Relaxed structures from a DFT study of As on O's site in Pb2ZrTiO6 (R3m)

They can include metastable forms and reference structures, such as a clean host or a free molecule. Learned potentials proposed many of the starting structures, and made any amorphous part.

A periodic cell (AsO35Pb12Ti6Zr6, charge +3), relaxed in r2SCAN:
60
Lattice="5.7339 -6.621 -4.7477 -2.867 8.2762 -4.7477 5.7339 6.621 4.7477" pbc="T T T"
O 4.036 2.557 -7.637
Ti 2.833 1.63 -6.284
O 4.069 5.971 -5.393
O 4.31 0.946 -5.27
O 2.764 3.351 -5.294
O 5.719 -1.705 -5.141
Pb 6.049 3.228 -5.084
O 1.229 5.834 -5.05
O 6.954 5.655 -4.982
Zr 5.436 0.001 -3.978
Zr 2.928 4.94 -4.013
Zr 8.68 4.986 -3.87
O 4 9.238 -2.963
O 7.16 3.987 -2.78
O 2.799 6.736 -2.811
O 8.51 6.71 -2.785
O 4.195 -0.868 -2.681
O 5.766 1.62 -2.681
O 4.312 4.132 -2.702
O 1.418 4.231 -2.671
Pb 0.316 6.588 -2.69
Pb 5.931 -3.475 -2.636
Pb 2.518 1.371 -2.642
O 1.25 8.953 -2.575
O 7.02 8.997 -2.637
Pb 5.883 6.571 -2.5
Pb 8.678 2.11 -2.323
Ti 3.007 8.355 -1.664
Ti 5.744 3.171 -1.614
Ti 2.895 -1.713 -1.474
Ti -0.004 3.388 -1.457
Ti 8.715 -1.778 -1.353
Pb 2.965 4.399 -0.817
O 4.54 7.739 -0.755
O 2.659 -0.007 -0.475
O 10.079 2.418 -0.475
O 1.463 2.554 -0.51
O 7.209 2.596 -0.5
O 5.769 5.015 -0.511
O 2.763 9.926 -0.519
O 4.134 12.511 -0.54
O 8.371 -0.06 -0.449
O 4.326 2.566 -0.387
O 7.239 7.458 -0.408
Pb 5.919 -0.07 -0.282
O 1.529 7.383 -0.35
Pb 0.166 -0.068 -0.191
Pb 5.88 9.764 -0.222
Pb 8.236 4.984 -0.102
Zr 5.475 6.601 0.848
Zr 2.897 1.619 0.886
Zr 8.646 1.628 0.875
As 2.546 6.477 0.906
O 7.157 5.825 1.881
O 5.806 8.363 1.898
O 8.429 3.39 1.994
O 4.33 10.632 2.017
O 2.676 3.342 2.094
Pb 5.909 3.354 2.167
O 4.326 5.595 2.277

A periodic cell (AsO35Pb12Ti6Zr6, charge +2, atomic moments summing to 0.7 μB), relaxed in r2SCAN:
60
Lattice="5.7339 -6.621 -4.7477 -2.867 8.2762 -4.7477 5.7339 6.621 4.7477" pbc="T T T"
O 4.169 2.429 -7.622
Pb 2.312 4.707 -7.234
Ti 2.853 1.622 -6.294
O 2.765 3.295 -5.311
O 1.377 5.771 -5.269
O 4.237 0.848 -5.234
O 4.371 5.845 -5.177
O 5.873 -1.785 -5.114
Pb 5.898 3.448 -5.01
O 7.177 5.962 -5.003
Pb 0.117 3.196 -4.837
Zr 5.594 0.098 -3.998
Zr 2.92 5.013 -4.02
Zr 8.726 4.979 -3.833
As 7.325 -2.264 -3.669
O 7.04 4.134 -2.851
O 7.141 8.986 -2.856
O 4.068 9.153 -2.853
O 4.247 -0.919 -2.81
O 1.414 3.964 -2.83
O 4.291 3.998 -2.829
O 2.708 6.696 -2.816
O 1.352 9.036 -2.846
O 5.831 1.615 -2.695
O 8.519 6.646 -2.685
Pb 0.165 6.93 -2.684
Pb 8.81 1.565 -2.606
Pb 2.875 1.849 -2.591
Pb 6.042 6.566 -2.575
Ti 5.82 3.234 -1.61
Ti 0.01 3.293 -1.573
Ti 2.846 -1.557 -1.489
Ti 2.85 8.344 -1.523
Ti 8.775 -1.663 -1.339
Pb 3.286 5.193 -0.871
O 1.347 2.126 -0.76
O 8.317 0.068 -0.663
O 5.667 5.003 -0.577
O 10.043 2.413 -0.531
O 4.261 2.494 -0.534
O 1.366 7.516 -0.524
O 4.174 7.495 -0.507
O 7.106 7.521 -0.5
O 2.712 10.002 -0.545
O 4.288 12.416 -0.526
O 2.883 -0.073 -0.405
O 7.117 2.63 -0.445
Pb 0.12 0.113 -0.174
Pb 5.593 0.097 -0.151
Pb 8.579 4.851 -0.057
Zr 8.52 1.557 0.771
Zr 2.802 1.849 0.821
Zr 5.732 6.569 0.874
O 5.576 8.374 1.815
O 8.524 3.362 1.873
O 7.223 5.737 1.935
O 4.162 5.876 2.026
O 4.392 10.708 2.02
Pb 5.924 3.26 2.22
O 3.074 3.335 2.298

A periodic cell (AsO35Pb12Ti6Zr6, charge -1), relaxed in r2SCAN:
60
Lattice="5.7339 -6.621 -4.7477 -2.867 8.2762 -4.7477 5.7339 6.621 4.7477" pbc="T T T"
O 4.24 2.43 -7.706
O 3.021 0.008 -7.463
Ti 2.774 1.654 -6.294
Ti 6.02 6.482 -5.96
O 4.43 1.046 -5.484
O 5.734 -1.566 -5.447
O 1.678 5.943 -5.37
O 3.053 3.348 -5.3
O 4.52 -4.155 -5.098
O 1.667 0.758 -5.066
O -1.07 5.681 -5.051
Pb 5.582 3.313 -5.032
O 4.787 5.656 -4.786
Zr 5.439 0.088 -4.081
Zr 2.858 5.003 -3.933
Zr 8.629 4.899 -3.799
O 4.02 -0.79 -2.998
O 5.742 1.759 -2.881
O 1.414 4.027 -2.921
O 7.1 4.095 -2.806
O 1.486 8.9 -2.798
O 4.302 8.951 -2.833
Pb 8.23 1.576 -2.743
O 4.284 3.998 -2.678
O 3.019 6.608 -2.684
Pb -0.174 6.783 -2.746
O 7.223 9.012 -2.7
Pb 5.506 -3.424 -2.637
As 7.132 -1.052 -2.584
O 0.205 1.603 -2.606
Pb 5.511 6.737 -2.553
Pb 2.674 1.857 -2.542
O 0.3 11.412 -2.443
Ti 5.654 3.358 -1.576
Ti 2.809 8.316 -1.556
Ti 2.877 -1.615 -1.532
Ti -0.049 3.344 -1.53
O 7.237 2.339 -0.598
O 2.927 -0.007 -0.534
O 1.592 2.706 -0.477
O 5.877 4.893 -0.452
O 3.007 9.922 -0.544
O 1.951 12.502 -0.543
O 4.472 2.414 -0.396
O 1.555 7.469 -0.426
O 4.379 7.501 -0.435
O 8.968 -0.144 -0.271
Pb 5.593 0.158 -0.279
Pb 2.634 5.132 -0.337
Pb 5.557 10.015 -0.233
Pb 8.331 4.984 -0.146
Zr 8.566 1.638 0.8
Zr 2.88 1.749 0.876
Zr 5.664 6.634 0.9
O 4.435 10.528 1.888
O 8.723 3.305 1.984
O 7.163 5.534 2.002
O 4.372 5.606 1.997
Pb 5.693 3.443 2.134
Pb 5.707 6.724 4.517

A periodic cell (AsO77Pb26Ti13Zr13, charge -1), relaxed in r2SCAN:
130
Lattice="11.4679 -3.3105 4.7477 8.6009 1.6552 -9.4954 2.867 8.2762 9.4954" pbc="T T T"
O 9.919 2.492 -7.593
Ti 8.549 1.613 -6.216
O 12.948 0.782 -5.27
O 15.789 0.848 -5.272
O 10.076 0.909 -5.28
O 8.518 3.296 -5.289
O 7.232 0.752 -5.241
Pb 11.411 3.294 -4.774
Zr 11.429 0.016 -3.85
Zr 8.612 4.948 -3.865
Zr 17.208 -0.046 -3.839
O 18.715 -0.965 -2.854
O 7.013 4.195 -2.868
O 12.763 4.173 -2.905
O 12.927 -0.917 -2.826
O 15.656 -0.832 -2.822
O 5.886 1.737 -2.827
O 17.354 1.688 -2.815
O 11.544 1.763 -2.846
O 10.067 3.989 -2.83
Pb 14.333 1.698 -2.453
Pb 8.501 1.628 -2.398
Pb 11.478 6.567 -2.416
Ti 14.291 -1.65 -1.518
Ti 5.68 3.326 -1.498
Ti 11.451 3.281 -1.48
Ti 17.177 3.29 -1.504
O 2.754 -0.012 -0.557
O 4.353 2.377 -0.556
O 12.987 2.517 -0.6
O 18.722 2.583 -0.575
O 11.479 4.944 -0.566
O 17.089 4.935 -0.561
O 14.288 -0.085 -0.519
O 8.542 0.029 -0.528
O 15.883 2.304 -0.507
O 10.131 2.406 -0.463
O 7.218 2.651 -0.476
O 12.981 7.333 -0.518
O 10.056 7.474 -0.546
Pb 14.276 4.995 -0.075
Pb 8.444 5.091 -0.135
Pb 5.734 -0.029 -0.03
Pb 11.404 -0.05 -0.044
Pb 17.179 0.024 -0.036
Pb 11.461 9.89 -0.01
Zr 2.839 1.601 0.876
Zr 14.309 1.638 0.883
Zr 8.603 1.694 0.939
Zr 11.4 6.59 0.906
Zr 17.161 6.627 0.866
O 15.534 5.902 1.772
O 11.639 -1.614 1.91
O 4.34 0.649 1.878
O 10.064 0.554 1.865
O 15.773 0.608 1.864
O 7.077 0.764 1.885
O 12.774 0.813 1.896
O 3.042 3.377 1.874
O 14.449 3.382 1.87
O 20.197 3.403 1.851
O 12.896 5.608 1.925
O 18.604 5.595 1.886
O 11.603 8.341 1.914
O 10.003 5.689 1.951
Pb 17.186 3.344 2.145
Pb 5.501 3.178 2.164
O 8.933 3.173 2.233
Pb 11.423 3.296 2.243
As 7.025 5.572 2.159
Pb 8.321 8.168 2.197
Pb 14.271 -1.657 2.288
Pb 8.565 -1.605 2.292
Pb 14.28 8.263 2.298
Ti 14.242 4.99 3.216
Ti 20.031 4.958 3.247
Ti 5.728 -0.023 3.268
Ti 11.437 -0.032 3.252
Ti 8.824 4.82 3.533
O 15.915 4.407 3.917
O 16.959 1.69 4.098
O 18.68 3.973 4.124
O 4.454 4.263 4.112
O 10.076 -0.969 4.186
O 12.943 -0.776 4.204
O 11.399 1.604 4.201
O 5.721 1.655 4.169
O 10.489 4.251 4.195
O 14.264 6.639 4.183
O 19.942 6.556 4.23
O 13.16 3.983 4.349
O 8.832 6.475 4.463
Pb 14.16 1.566 4.63
O 7.623 3.914 4.647
Pb 8.565 1.611 4.691
Pb 11.395 6.65 4.726
Pb 5.647 6.686 4.657
Pb 17.161 6.747 4.65
Zr 16.849 3.451 5.42
Zr 5.742 3.295 5.61
Zr 8.586 8.265 5.64
Zr 11.494 3.279 5.714
O 15.376 2.665 6.504
O 17.202 5.138 6.489
O 9.815 2.55 6.589
O 7.03 7.478 6.649
O 7.087 2.178 6.714
O 12.829 2.154 6.712
O 5.871 5.014 6.677
O 11.587 5.03 6.727
O 4.284 7.263 6.688
O 10.117 7.394 6.725
O 12.815 7.454 6.7
Pb 8.511 4.973 6.998
Pb 11.417 -0.058 7.062
Pb 14.229 5.096 7.069
Ti 14.31 1.662 7.988
Ti 5.718 6.609 8
Ti 11.43 6.639 8.047
O 15.809 5.666 8.932
O 18.634 5.661 8.878
O 7.229 5.917 8.936
O 13.034 0.673 8.98
O 14.213 3.279 8.952
O 10.106 5.753 9.025
O 12.958 5.913 9.001
Pb 11.421 3.301 9.472
Zr 14.301 4.928 10.406
O 12.713 4.188 11.396
O 8.687 6.683 11.424

A periodic cell (AsO77Pb26Ti13Zr13, charge +1), relaxed in r2SCAN:
130
Lattice="11.4679 -3.3105 4.7477 8.6009 1.6552 -9.4954 2.867 8.2762 9.4954" pbc="T T T"
O 9.956 2.394 -7.601
Ti 8.548 1.674 -6.24
O 7.226 0.77 -5.272
O 10.061 0.835 -5.27
O 12.97 0.779 -5.261
O 15.739 0.758 -5.278
O 8.62 3.281 -5.298
Pb 11.417 3.36 -4.772
Zr 8.603 4.999 -3.965
Zr 11.484 0.052 -3.854
Zr 17.208 0.056 -3.894
O 13.025 -1.021 -2.911
O 15.753 -1.01 -2.857
O 18.713 -0.931 -2.861
O 5.795 1.769 -2.856
O 7.138 4.068 -2.861
O 10.136 4.074 -2.865
O 12.87 4.051 -2.854
O 11.526 1.749 -2.834
O 17.262 1.691 -2.782
Pb 8.43 1.78 -2.51
Pb 14.3 1.917 -2.508
Pb 11.384 6.793 -2.471
Ti 5.656 3.355 -1.562
Ti 14.315 -1.616 -1.531
Ti 11.442 3.362 -1.495
Ti 17.186 3.359 -1.499
Pb 8.461 5.293 -0.726
O 4.312 2.436 -0.568
O 7.135 2.413 -0.568
O 12.93 2.473 -0.581
O 18.669 2.463 -0.568
O 12.846 7.468 -0.579
O 14.366 -0.097 -0.532
O 2.9 -0.039 -0.518
O 15.856 2.376 -0.489
O 10.082 2.469 -0.5
O 11.502 4.939 -0.497
O 9.931 7.324 -0.483
O 8.733 -0.02 -0.372
O 17.253 4.894 -0.444
Pb 14.268 5.155 -0.17
Pb 17.125 0.149 -0.118
Pb 5.684 0.159 -0.1
Pb 11.297 0.162 -0.072
Zr 2.802 1.625 0.844
Zr 14.286 1.692 0.848
Zr 8.553 1.826 0.869
Zr 11.363 6.61 0.919
O 11.427 -1.501 1.842
O 2.872 3.393 1.835
O 13.099 5.815 1.781
O 18.78 5.791 1.843
O 15.815 0.703 1.851
O 4.383 0.767 1.898
O 7.164 0.756 1.923
O 12.856 0.752 1.933
O 14.372 3.404 1.876
O 20.129 3.38 1.886
O 8.331 3.656 1.856
As 7.421 5.33 1.878
O 15.794 5.697 1.928
O 11.568 8.347 1.905
O 10.098 0.95 1.991
Pb 16.992 3.543 2.041
Pb 8.382 8.492 2.121
Pb 14.232 -1.523 2.237
Pb 8.479 -1.382 2.195
Pb 5.37 3.319 2.15
Pb 11.554 3.42 2.23
O 10.348 5.598 2.331
Pb 14.176 8.364 2.259
Ti 5.701 0.056 3.248
Ti 14.249 5.071 3.19
Ti 20.001 5.068 3.193
Ti 11.435 0.044 3.256
Ti 8.916 4.934 3.661
O 18.587 4.102 4.043
O 12.902 -0.943 4.138
O 17.146 1.646 4.106
O 10.148 3.613 4.126
O 4.394 4.152 4.138
O 15.681 4.201 4.132
O 10.047 -0.861 4.198
O 5.77 1.641 4.223
O 12.867 4.167 4.152
O 14.307 6.65 4.175
O 20.069 6.546 4.272
O 11.683 1.483 4.388
Pb 5.553 6.806 4.519
Pb 14.157 1.611 4.636
O 7.52 4.025 4.612
Pb 17.182 6.848 4.553
Pb 11.422 -3.288 4.704
Pb 8.556 1.743 4.714
O 8.969 6.433 4.662
Pb 11.493 6.827 4.676
Zr 16.949 3.376 5.389
Zr 5.727 3.384 5.592
Zr 8.576 8.337 5.633
Zr 11.485 3.352 5.692
O 15.613 2.428 6.583
O 11.432 5.114 6.62
O 4.431 7.448 6.611
O 7.153 2.301 6.749
O 9.95 2.407 6.668
O 12.964 2.436 6.724
O 17.411 4.825 6.685
O 5.769 5.035 6.713
O 7.207 7.333 6.74
O 12.972 7.349 6.761
O 10.252 7.635 6.773
Pb 11.398 0.094 6.988
Pb 8.377 5.139 6.978
Pb 14.21 5.172 7.019
Ti 14.315 1.732 7.985
Ti 5.667 6.672 7.972
Ti 11.411 6.721 8.006
O 12.976 0.769 8.933
O 12.881 5.686 8.944
O 15.809 5.689 8.902
O 18.652 5.681 8.948
O 14.431 3.253 9.028
O 7.079 5.734 9.014
O 10.062 5.827 8.971
Pb 11.382 3.461 9.389
Zr 8.567 5.071 10.339
Zr 14.285 5.037 10.377
O 8.666 6.728 11.426
O 12.92 4.008 11.464

A periodic cell (AsO77Pb26Ti13Zr13, charge +3), relaxed in r2SCAN:
130
Lattice="11.4679 -3.3105 4.7477 8.6009 1.6552 -9.4954 2.867 8.2762 9.4954" pbc="T T T"
O 9.935 2.384 -7.646
Ti 8.627 1.637 -6.28
O 8.568 3.289 -5.402
O 7.175 0.808 -5.314
O 10.017 0.81 -5.307
O 12.899 0.821 -5.346
O 15.767 0.841 -5.306
Pb 11.517 3.284 -4.815
Zr 8.627 4.941 -4.119
Zr 11.518 -0.01 -3.881
Zr 17.237 0.026 -3.908
O 10.088 4.041 -2.97
O 18.662 -0.994 -2.901
O 13.009 -0.931 -2.888
O 15.721 -0.904 -2.888
O 11.526 1.742 -2.885
O 17.214 1.742 -2.874
O 5.748 1.797 -2.884
O 7.115 4.142 -2.897
O 12.781 4.11 -2.865
Pb 11.699 6.664 -2.562
Pb 8.593 1.605 -2.499
Pb 14.41 1.585 -2.445
Ti 14.357 -1.689 -1.502
Ti 5.751 3.349 -1.514
Ti 11.545 3.254 -1.538
Ti 17.187 3.33 -1.522
Pb 8.879 4.999 -1.081
O 14.355 -0.012 -0.591
O 4.32 2.441 -0.589
O 7.165 2.439 -0.611
O 10.036 2.498 -0.615
O 12.917 2.468 -0.572
O 15.79 2.472 -0.554
O 18.639 2.488 -0.622
O 11.388 4.95 -0.618
O 17.203 4.964 -0.565
O 9.953 7.412 -0.572
O 12.848 7.447 -0.553
O 2.837 -0.03 -0.543
O 8.667 0.007 -0.491
Pb 5.791 0.109 -0.059
Pb 14.361 4.969 -0.051
Pb 11.468 0.031 -0.045
Pb 17.199 -0.003 -0.049
Zr 2.841 1.625 0.849
Zr 8.616 1.731 0.822
Zr 11.432 6.603 0.793
Zr 14.375 1.657 0.874
As 8.03 5.326 1.499
O 20.001 3.337 1.839
O 2.96 3.389 1.845
O 8.43 3.584 1.83
O 18.674 5.675 1.833
O 15.625 5.787 1.842
O 11.394 -1.519 1.856
O 15.842 0.741 1.883
O 7.131 0.802 1.872
O 12.82 0.785 1.866
O 4.429 0.851 1.867
O 10.114 0.909 1.918
O 14.289 3.414 1.861
O 12.876 5.7 1.876
O 9.75 5.788 1.916
O 11.444 8.317 1.862
Pb 17.406 3.381 2.117
Pb 14.41 -1.616 2.289
Pb 8.652 -1.512 2.256
Pb 5.495 3.162 2.271
Pb 11.61 3.228 2.288
Pb 14.331 8.257 2.291
Pb 8.68 8.553 2.273
Ti 5.753 -0.013 3.239
Ti 11.504 0.015 3.24
Ti 14.273 5 3.197
Ti 20.085 5.022 3.221
Ti 8.696 4.929 3.743
O 18.59 4.174 4.102
O 14.263 6.64 4.143
O 20.032 6.636 4.146
O 10.032 -0.787 4.176
O 12.924 -0.846 4.159
O 11.603 1.605 4.228
O 17.197 1.649 4.181
O 5.7 1.655 4.187
O 10.181 3.941 4.174
O 4.305 4.118 4.19
O 12.933 4.124 4.185
O 15.722 4.194 4.174
O 7.207 4.123 4.378
O 8.688 6.577 4.45
Pb 8.658 1.633 4.708
Pb 14.319 1.597 4.657
Pb 5.696 6.644 4.71
Pb 11.536 6.74 4.722
Pb 17.291 6.661 4.678
Zr 17.049 3.412 5.402
Zr 5.749 3.272 5.644
Zr 11.543 3.349 5.657
Zr 8.61 8.305 5.673
O 10.013 2.386 6.615
O 13.061 2.402 6.608
O 15.781 2.427 6.634
O 17.265 5.011 6.622
O 5.623 5.053 6.645
O 11.444 5.092 6.647
O 4.35 7.383 6.636
O 12.845 7.412 6.64
O 7.26 2.397 6.656
O 7.055 7.428 6.672
O 10.168 7.515 6.713
Pb 11.466 0.147 6.912
Pb 8.666 4.984 7.129
Pb 14.381 5.022 7.065
Ti 14.393 1.698 7.964
Ti 5.767 6.639 7.993
Ti 11.489 6.649 8.013
O 12.913 0.837 8.838
O 14.386 3.308 8.937
O 7.154 5.76 8.914
O 10.046 5.8 8.948
O 12.924 5.783 8.912
O 15.792 5.769 8.933
O 18.663 5.791 8.939
Pb 11.477 3.36 9.435
Pb 2.922 8.219 9.423
Zr 8.591 5.015 10.385
Zr 14.324 4.991 10.381
O 12.78 4.087 11.345
O 8.601 6.746 11.385

A periodic cell (AsO77Pb26Ti13Zr13, atomic moments summing to 0.7 μB), relaxed in r2SCAN:
130
Lattice="11.4679 -3.3105 4.7477 8.6009 1.6552 -9.4954 2.867 8.2762 9.4954" pbc="T T T"
O 9.996 2.372 -7.564
Ti 8.589 1.668 -6.232
O 7.183 0.759 -5.329
O 10.036 0.765 -5.291
O 12.941 0.834 -5.274
O 15.756 0.759 -5.278
O 8.672 3.239 -5.234
Pb 11.403 3.351 -4.772
Zr 11.457 0.035 -3.856
Zr 17.202 0.059 -3.908
Zr 8.588 4.976 -3.901
O 5.766 1.748 -2.878
O 11.463 1.77 -2.874
O 15.791 -0.981 -2.812
O 18.749 -0.883 -2.843
O 13.062 -0.778 -2.841
O 17.294 1.692 -2.785
O 7.158 4.037 -2.797
O 12.884 4.02 -2.835
O 10.166 4.127 -2.812
Pb 8.411 1.728 -2.466
Pb 14.236 1.825 -2.512
Pb 11.294 6.74 -2.459
Ti 14.306 -1.638 -1.521
Ti 5.656 3.349 -1.533
Ti 11.42 3.33 -1.487
Ti 17.17 3.34 -1.501
O 4.314 2.438 -0.556
O 12.912 2.37 -0.614
O 12.821 7.481 -0.587
O 2.926 -0.062 -0.492
O 14.457 -0.116 -0.471
O 7.139 2.375 -0.535
O 10.088 2.433 -0.502
O 15.854 2.379 -0.49
O 18.672 2.404 -0.543
Pb 8.331 5.244 -0.493
O 9.89 7.247 -0.46
O 8.748 -0.078 -0.391
O 11.583 4.884 -0.437
O 17.32 4.86 -0.419
Pb 5.713 0.141 -0.078
Pb 11.283 0.069 -0.079
Pb 17.09 0.145 -0.104
Pb 14.222 5.065 -0.145
Zr 2.846 1.622 0.878
Zr 14.269 1.657 0.851
Zr 8.582 1.81 0.919
Zr 11.371 6.598 0.916
O 14.246 3.448 1.762
O 18.823 5.834 1.841
O 13.154 5.926 1.801
O 11.504 -1.558 1.876
O 7.188 0.695 1.931
O 4.447 0.803 1.894
O 15.863 0.802 1.907
O 2.946 3.382 1.87
O 20.119 3.39 1.879
O 15.825 5.657 1.928
O 11.505 8.359 1.877
O 12.897 0.714 1.975
O 10.145 0.821 1.967
O 8.615 3.42 2.037
Pb 16.99 3.507 2.033
Pb 5.519 3.525 2.134
As 7.382 5.887 2.052
Pb 8.434 -1.401 2.174
Pb 11.454 3.358 2.232
Pb 8.571 8.596 2.152
Pb 14.188 -1.594 2.256
O 10.408 5.568 2.338
Pb 14.192 8.306 2.259
Ti 14.228 5.041 3.181
Ti 19.979 5.045 3.202
Ti 11.441 0.008 3.26
Ti 5.689 0.071 3.251
Ti 8.871 4.825 3.581
O 15.6 4 3.985
O 18.511 4.102 4.001
O 4.437 4.167 4.141
O 12.841 4.189 4.141
O 12.92 -0.963 4.183
O 10.067 -0.899 4.208
O 17.217 1.581 4.25
O 10.154 3.634 4.212
O 14.415 6.6 4.215
O 5.81 1.625 4.252
O 20.083 6.494 4.331
O 11.677 1.471 4.379
Pb 14.17 1.549 4.647
O 7.475 3.998 4.566
Pb 5.584 6.716 4.617
Pb 17.163 6.84 4.63
Pb 11.44 -3.27 4.69
Pb 8.541 1.741 4.684
O 8.987 6.35 4.65
Pb 11.435 6.716 4.656
Zr 16.875 3.474 5.408
Zr 5.723 3.343 5.613
Zr 8.577 8.304 5.607
Zr 11.509 3.313 5.712
O 17.075 5.108 6.513
O 15.631 2.419 6.591
O 11.444 5.089 6.625
O 4.46 7.478 6.641
O 10.011 2.362 6.713
O 12.998 2.403 6.735
O 5.765 5.043 6.681
O 7.215 7.303 6.717
O 10.251 7.616 6.744
O 7.21 2.333 6.754
O 12.992 7.317 6.787
Pb 8.386 5.128 6.941
Pb 11.32 0.075 7.005
Pb 14.217 5.143 7.068
Ti 14.308 1.691 8.011
Ti 5.659 6.635 8.004
Ti 11.411 6.686 8.001
O 18.619 5.59 8.89
O 15.769 5.741 8.9
O 10.04 5.812 8.948
O 13.001 0.746 8.975
O 14.437 3.237 9.043
O 7.083 5.706 9.005
O 12.864 5.66 8.983
Pb 11.323 3.402 9.376
Zr 8.557 5.051 10.337
Zr 14.279 4.987 10.397
O 8.651 6.714 11.42
O 12.957 3.982 11.544

A periodic cell (AsO77Pb26Ti13Zr13, charge +2, atomic moments summing to 0.6 μB), relaxed in r2SCAN:
130
Lattice="11.4679 -3.3105 4.7477 8.6009 1.6552 -9.4954 2.867 8.2762 9.4954" pbc="T T T"
O 9.958 2.377 -7.513
Ti 8.521 1.715 -6.247
O 15.737 0.752 -5.26
O 7.254 0.726 -5.235
O 10.024 0.778 -5.249
O 12.992 0.769 -5.226
O 8.628 3.233 -5.193
Pb 11.4 3.471 -4.802
Zr 17.133 0.049 -3.925
Zr 11.44 0.089 -3.874
O 13.012 -0.999 -2.902
O 15.77 -1.024 -2.809
O 18.688 -0.959 -2.826
O 17.3 1.668 -2.756
O 5.885 1.792 -2.831
O 11.576 1.752 -2.792
O 7.229 4.113 -2.796
O 10.151 4.103 -2.821
O 12.908 4.062 -2.835
Pb 8.348 1.875 -2.623
Pb 14.163 1.947 -2.587
Pb 11.242 6.772 -2.515
Ti 14.291 -1.584 -1.556
Ti 5.605 3.342 -1.562
Ti 11.392 3.357 -1.493
Ti 17.146 3.395 -1.523
Pb 8.322 5.156 -0.871
O 12.955 2.512 -0.571
O 18.668 2.472 -0.564
O 14.39 -0.068 -0.529
O 4.353 2.434 -0.518
O 7.179 2.511 -0.547
O 11.562 4.945 -0.476
O 10.025 7.41 -0.482
O 12.913 7.448 -0.526
O 2.961 -0.049 -0.445
O 15.909 2.404 -0.444
O 10.128 2.464 -0.447
O 17.294 4.916 -0.434
O 8.765 -0.053 -0.308
Pb 5.416 0.059 -0.275
Pb 17.038 0.201 -0.218
Pb 14.089 5.165 -0.237
Pb 11.262 0.155 -0.11
Zr 20.058 1.741 0.691
Zr 2.706 1.607 0.848
Zr 8.492 1.746 0.817
Zr 14.267 1.707 0.822
Zr 11.296 6.568 0.925
O 15.843 0.713 1.833
O 13.057 5.813 1.831
O 11.508 -1.5 1.887
O 4.399 0.821 1.927
O 2.937 3.379 1.856
O 14.406 3.401 1.911
O 8.422 3.587 1.904
As 7.441 5.119 1.854
O 18.78 5.791 1.896
O 11.581 8.316 1.915
O 7.211 0.773 2.03
O 12.884 0.785 1.953
O 10.145 0.984 2.021
O 20.189 3.338 1.976
Pb 16.874 3.49 2.001
O 15.789 5.719 1.998
Pb 8.3 -1.434 2.101
Pb 5.287 3.178 2.126
Pb 8.344 8.507 2.119
Pb 14.092 -1.495 2.172
Pb 14.034 8.312 2.189
Pb 11.49 3.272 2.27
O 10.183 5.671 2.321
Ti 11.366 0.029 3.247
Ti 5.664 0.059 3.231
Ti 19.968 5.045 3.209
Ti 14.21 5.057 3.21
Ti 8.927 4.969 3.707
O 17.16 1.68 4.067
O 12.944 -0.875 4.156
O 10.155 3.659 4.182
O 4.376 4.081 4.162
O 12.886 4.136 4.185
O 18.663 4.075 4.179
O 15.68 4.218 4.184
O 14.333 6.634 4.216
O 10.096 -0.843 4.296
O 5.792 1.62 4.268
O 20.144 6.527 4.322
O 11.699 1.509 4.376
Pb 5.503 6.881 4.378
Pb 17.012 6.845 4.474
Pb 14.112 1.561 4.593
Pb 8.47 1.764 4.621
O 7.49 4.035 4.568
Pb 11.454 6.915 4.649
O 8.907 6.47 4.699
Pb 22.7 6.527 4.672
Zr 16.957 3.383 5.385
Zr 5.723 3.427 5.584
Zr 8.543 8.375 5.623
Zr 11.518 3.368 5.71
O 4.466 7.496 6.646
O 7.202 2.331 6.737
O 10.026 2.355 6.697
O 13.038 2.437 6.713
O 15.767 2.399 6.687
O 17.395 4.819 6.747
O 11.474 5.082 6.71
Pb 11.185 0.163 6.821
O 5.848 5.053 6.758
O 12.971 7.356 6.788
O 10.241 7.604 6.804
O 7.272 7.403 6.857
Pb 8.347 5.189 6.993
Pb 14.192 5.216 6.994
Ti 5.611 6.668 7.948
Ti 14.333 1.735 7.98
Ti 11.402 6.733 7.991
O 15.825 5.707 8.925
O 13.059 0.754 8.997
O 12.919 5.707 8.971
O 18.643 5.714 8.979
O 7.143 5.805 9.039
O 10.13 5.787 9.048
O 14.493 3.25 9.054
Pb 11.291 3.591 9.306
Zr 8.505 5.04 10.357
Zr 14.262 5.028 10.386
O 8.715 6.721 11.448
O 12.929 4.015 11.489
